Relaxed structures: C2H6Cl5TaTe

Shear strain was applied to C2H6Cl5TaTe between [010] and [001]. The strain is the decrease of the right angle between them, in hundredths of a radian. Only the atoms relaxed in the strained cells.

C2H6Cl5TaTe (Cmc21), relaxed in HSE06+D3 (VASP):
{"group": "Cmc2_1", "cell": {"a": 8.265, "b": 12.274, "c": 10.951}, "sites": [["C", "8b", 0.1879, 0.4515, 0.9928], ["Cl", "4a", 0, 0.0261, 0.2427], ["Cl", "4a", 0, 0.1796, 0.9818], ["Cl", "4a", 0, 0.2733, 0.391], ["Cl", "8b", 0.2214, 0.268, 0.6877], ["H", "8b", 0.1637, 0.3907, 0.9229], ["H", "8b", 0.1891, 0.4665, 0.4554], ["H", "8b", 0.1986, 0.0659, 0.5389], ["Ta", "4a", 0, 0.2077, 0.1912], ["Te", "4a", 0, 0.444, 0.1246]]}

C2H6Cl5TaTe (Cmc21), +1.8% shear strain between [010] and [001], relaxed in HSE06+D3 (VASP):
{"group": "Cm", "cell": {"a": 12.273, "b": 8.252, "c": 10.959, "beta": 91.03}, "sites": [["C", "4b", 0.0503, 0.3124, 0.5057], ["C", "4b", 0.4505, 0.1887, 0.0096], ["Cl", "2a", 0.0253, 0, 0.7548], ["Cl", "2a", 0.1799, 0, 0.0167], ["Cl", "2a", 0.2245, 0.5, 0.1079], ["Cl", "2a", 0.2725, 0, 0.6094], ["Cl", "2a", 0.3221, 0.5, 0.5175], ["Cl", "2a", 0.4727, 0.5, 0.2575], ["Cl", "4b", 0.2313, 0.279, 0.8117], ["Cl", "4b", 0.2673, 0.2211, 0.3117], ["H", "4b", 0.032, 0.3108, 0.0501], ["H", "4b", 0.0653, 0.1981, 0.4598], ["H", "4b", 0.1132, 0.3356, 0.5747], ["H", "4b", 0.3886, 0.1657, 0.0772], ["H", "4b", 0.4344, 0.3022, 0.9624], ["H", "4b", 0.4694, 0.1868, 0.5444], ["Ta", "2a", 0.2072, 0, 0.8079], ["Ta", "2a", 0.2916, 0.5, 0.3082], ["Te", "2a", 0.056, 0.5, 0.3737], ["Te", "2a", 0.4436, 0, 0.8782]]}

C2H6Cl5TaTe (Cmc21), +1.8% shear strain between [010] and [001], relaxed in rVV10 (our DFT code):
{"group": "Cm", "cell": {"a": 11.974, "b": 8.108, "c": 10.714, "beta": 91.03}, "sites": [["C", "4b", 0.0439, 0.3066, 0.5085], ["C", "4b", 0.4568, 0.1948, 0.0124], ["Cl", "2a", 0.0168, 0, 0.7567], ["Cl", "2a", 0.184, 0, 0.0221], ["Cl", "2a", 0.2268, 0.5, 0.0945], ["Cl", "2a", 0.2707, 0, 0.5961], ["Cl", "2a", 0.3182, 0.5, 0.5225], ["Cl", "2a", 0.4814, 0.5, 0.2584], ["Cl", "4b", 0.2328, 0.288, 0.8067], ["Cl", "4b", 0.2659, 0.2121, 0.3068], ["H", "4b", 0.041, 0.2999, 0.0532], ["H", "4b", 0.0638, 0.1906, 0.4621], ["H", "4b", 0.1077, 0.3376, 0.5791], ["H", "4b", 0.3939, 0.1643, 0.0816], ["H", "4b", 0.4358, 0.3099, 0.9644], ["H", "4b", 0.4601, 0.1969, 0.5472], ["Ta", "2a", 0.2082, 0, 0.8044], ["Ta", "2a", 0.291, 0.5, 0.3045], ["Te", "2a", 0.0453, 0.5, 0.369], ["Te", "2a", 0.4546, 0, 0.874]]}

C2H6Cl5TaTe (Cmc21), +1.8% shear strain between [010] and [001], relaxed in r2SCAN+D3(BJ) (our DFT code):
{"group": "Cm", "cell": {"a": 12.037, "b": 8.104, "c": 10.784, "beta": 91.03}, "sites": [["C", "4b", 0.0464, 0.3093, 0.5071], ["C", "4b", 0.4544, 0.1921, 0.0111], ["Cl", "2a", 0.0219, 0, 0.7562], ["Cl", "2a", 0.1833, 0, 0.0194], ["Cl", "2a", 0.2256, 0.5, 0.1], ["Cl", "2a", 0.2714, 0, 0.6016], ["Cl", "2a", 0.3189, 0.5, 0.5199], ["Cl", "2a", 0.4762, 0.5, 0.2582], ["Cl", "4b", 0.234, 0.2849, 0.8092], ["Cl", "4b", 0.2647, 0.2152, 0.3091], ["H", "4b", 0.0373, 0.305, 0.0525], ["H", "4b", 0.0636, 0.193, 0.4614], ["H", "4b", 0.1104, 0.3373, 0.5763], ["H", "4b", 0.3913, 0.1643, 0.0789], ["H", "4b", 0.4358, 0.3074, 0.9639], ["H", "4b", 0.464, 0.1919, 0.5466], ["Ta", "2a", 0.2094, 0, 0.8059], ["Ta", "2a", 0.2897, 0.5, 0.306], ["Te", "2a", 0.0491, 0.5, 0.371], ["Te", "2a", 0.4507, 0, 0.8759]]}

C2H6Cl5TaTe (Cmc21), +3.6% shear strain between [010] and [001], relaxed in HSE06+D3 (VASP):
{"group": "Cm", "cell": {"a": 12.275, "b": 8.252, "c": 10.96, "beta": 92.06}, "sites": [["C", "4b", 0.0511, 0.3129, 0.504], ["C", "4b", 0.4505, 0.1892, 0.0118], ["Cl", "2a", 0.0244, 0, 0.7532], ["Cl", "2a", 0.1807, 0, 0.016], ["Cl", "2a", 0.2228, 0.5, 0.1067], ["Cl", "2a", 0.2711, 0, 0.6097], ["Cl", "2a", 0.3233, 0.5, 0.5174], ["Cl", "2a", 0.4714, 0.5, 0.2585], ["Cl", "4b", 0.231, 0.279, 0.8114], ["Cl", "4b", 0.2662, 0.2212, 0.3113], ["H", "4b", 0.0319, 0.3104, 0.0543], ["H", "4b", 0.065, 0.1982, 0.4584], ["H", "4b", 0.115, 0.3359, 0.5731], ["H", "4b", 0.3883, 0.167, 0.078], ["H", "4b", 0.4348, 0.3025, 0.9639], ["H", "4b", 0.4707, 0.1853, 0.5424], ["Ta", "2a", 0.2069, 0, 0.8074], ["Ta", "2a", 0.2908, 0.5, 0.3079], ["Te", "2a", 0.0558, 0.5, 0.3717], ["Te", "2a", 0.4436, 0, 0.8807]]}

C2H6Cl5TaTe (Cmc21), +3.6% shear strain between [010] and [001], relaxed in rVV10 (our DFT code):
{"group": "Cm", "cell": {"a": 11.976, "b": 8.108, "c": 10.715, "beta": 92.06}, "sites": [["C", "4b", 0.0444, 0.3074, 0.5067], ["C", "4b", 0.4571, 0.1956, 0.0144], ["Cl", "2a", 0.016, 0, 0.7558], ["Cl", "2a", 0.1853, 0, 0.0217], ["Cl", "2a", 0.2255, 0.5, 0.0935], ["Cl", "2a", 0.2693, 0, 0.5968], ["Cl", "2a", 0.3192, 0.5, 0.5226], ["Cl", "2a", 0.4803, 0.5, 0.2595], ["Cl", "4b", 0.2323, 0.2881, 0.8065], ["Cl", "4b", 0.265, 0.2121, 0.3067], ["H", "4b", 0.0414, 0.2983, 0.0565], ["H", "4b", 0.0636, 0.1908, 0.4611], ["H", "4b", 0.1087, 0.3386, 0.5779], ["H", "4b", 0.3944, 0.1654, 0.0826], ["H", "4b", 0.4356, 0.3102, 0.9654], ["H", "4b", 0.4608, 0.1954, 0.5446], ["Ta", "2a", 0.2079, 0, 0.8042], ["Ta", "2a", 0.2903, 0.5, 0.3044], ["Te", "2a", 0.045, 0.5, 0.3667], ["Te", "2a", 0.4547, 0, 0.8765]]}

C2H6Cl5TaTe (Cmc21), +3.6% shear strain between [010] and [001], relaxed in r2SCAN+D3(BJ) (our DFT code):
{"group": "Cm", "cell": {"a": 12.038, "b": 8.104, "c": 10.785, "beta": 92.06}, "sites": [["C", "4b", 0.0468, 0.3099, 0.5051], ["C", "4b", 0.4546, 0.1927, 0.0132], ["Cl", "2a", 0.0211, 0, 0.7551], ["Cl", "2a", 0.1845, 0, 0.0191], ["Cl", "2a", 0.2243, 0.5, 0.0991], ["Cl", "2a", 0.2701, 0, 0.6022], ["Cl", "2a", 0.3198, 0.5, 0.5201], ["Cl", "2a", 0.4752, 0.5, 0.2595], ["Cl", "4b", 0.2336, 0.285, 0.809], ["Cl", "4b", 0.2639, 0.2153, 0.309], ["H", "4b", 0.0377, 0.3034, 0.0558], ["H", "4b", 0.0638, 0.1933, 0.4601], ["H", "4b", 0.1112, 0.3383, 0.5751], ["H", "4b", 0.3918, 0.1651, 0.0802], ["H", "4b", 0.4355, 0.3076, 0.9652], ["H", "4b", 0.4646, 0.1907, 0.5435], ["Ta", "2a", 0.209, 0, 0.8057], ["Ta", "2a", 0.2891, 0.5, 0.306], ["Te", "2a", 0.049, 0.5, 0.3686], ["Te", "2a", 0.4508, 0, 0.8784]]}

C2H6Cl5TaTe (Cmc21), +5.4% shear strain between [010] and [001], relaxed in HSE06+D3 (VASP):
{"group": "Cm", "cell": {"a": 12.277, "b": 8.252, "c": 10.962, "beta": 93.09}, "sites": [["C", "4b", 0.0516, 0.3133, 0.5022], ["C", "4b", 0.4508, 0.1898, 0.014], ["Cl", "2a", 0.0237, 0, 0.7519], ["Cl", "2a", 0.1821, 0, 0.0154], ["Cl", "2a", 0.2211, 0.5, 0.1055], ["Cl", "2a", 0.2699, 0, 0.6101], ["Cl", "2a", 0.324, 0.5, 0.5175], ["Cl", "2a", 0.4701, 0.5, 0.2599], ["Cl", "4b", 0.2308, 0.279, 0.8111], ["Cl", "4b", 0.2649, 0.2213, 0.3109], ["H", "4b", 0.0323, 0.3092, 0.0579], ["H", "4b", 0.0649, 0.1983, 0.4571], ["H", "4b", 0.1163, 0.3364, 0.5718], ["H", "4b", 0.3887, 0.1679, 0.079], ["H", "4b", 0.4349, 0.3027, 0.9653], ["H", "4b", 0.4716, 0.1844, 0.5401], ["Ta", "2a", 0.2068, 0, 0.807], ["Ta", "2a", 0.2898, 0.5, 0.3077], ["Te", "2a", 0.0552, 0.5, 0.3696], ["Te", "2a", 0.4439, 0, 0.8832]]}

C2H6Cl5TaTe (Cmc21), +5.4% shear strain between [010] and [001], relaxed in rVV10 (our DFT code):
{"group": "Cm", "cell": {"a": 11.978, "b": 8.108, "c": 10.717, "beta": 93.09}, "sites": [["C", "4b", 0.0446, 0.3081, 0.505], ["C", "4b", 0.4575, 0.1964, 0.0162], ["Cl", "2a", 0.0153, 0, 0.7553], ["Cl", "2a", 0.1868, 0, 0.0215], ["Cl", "2a", 0.2243, 0.5, 0.0924], ["Cl", "2a", 0.2679, 0, 0.5973], ["Cl", "2a", 0.3198, 0.5, 0.5228], ["Cl", "2a", 0.4792, 0.5, 0.2608], ["Cl", "4b", 0.2319, 0.2882, 0.8063], ["Cl", "4b", 0.2639, 0.2122, 0.3065], ["H", "4b", 0.0421, 0.2966, 0.0596], ["H", "4b", 0.0634, 0.1911, 0.4601], ["H", "4b", 0.1095, 0.3397, 0.5768], ["H", "4b", 0.3951, 0.1665, 0.0837], ["H", "4b", 0.4356, 0.3105, 0.9663], ["H", "4b", 0.4613, 0.1941, 0.5419], ["Ta", "2a", 0.2077, 0, 0.804], ["Ta", "2a", 0.2895, 0.5, 0.3043], ["Te", "2a", 0.0445, 0.5, 0.3644], ["Te", "2a", 0.4549, 0, 0.8789]]}

C2H6Cl5TaTe (Cmc21), +5.4% shear strain between [010] and [001], relaxed in r2SCAN+D3(BJ) (our DFT code):
{"group": "Cm", "cell": {"a": 12.041, "b": 8.104, "c": 10.788, "beta": 93.09}, "sites": [["C", "4b", 0.0473, 0.3105, 0.5033], ["C", "4b", 0.4549, 0.1934, 0.0154], ["Cl", "2a", 0.0203, 0, 0.7542], ["Cl", "2a", 0.1859, 0, 0.0186], ["Cl", "2a", 0.2229, 0.5, 0.0979], ["Cl", "2a", 0.2686, 0, 0.6026], ["Cl", "2a", 0.3206, 0.5, 0.5202], ["Cl", "2a", 0.4741, 0.5, 0.2608], ["Cl", "4b", 0.2333, 0.285, 0.8087], ["Cl", "4b", 0.2628, 0.2153, 0.3086], ["H", "4b", 0.038, 0.3021, 0.0595], ["H", "4b", 0.0637, 0.1935, 0.4589], ["H", "4b", 0.1124, 0.3393, 0.5738], ["H", "4b", 0.3922, 0.1662, 0.0813], ["H", "4b", 0.4356, 0.3078, 0.9665], ["H", "4b", 0.4654, 0.1895, 0.5409], ["Ta", "2a", 0.2088, 0, 0.8054], ["Ta", "2a", 0.2883, 0.5, 0.3058], ["Te", "2a", 0.0485, 0.5, 0.3662], ["Te", "2a", 0.451, 0, 0.8811]]}
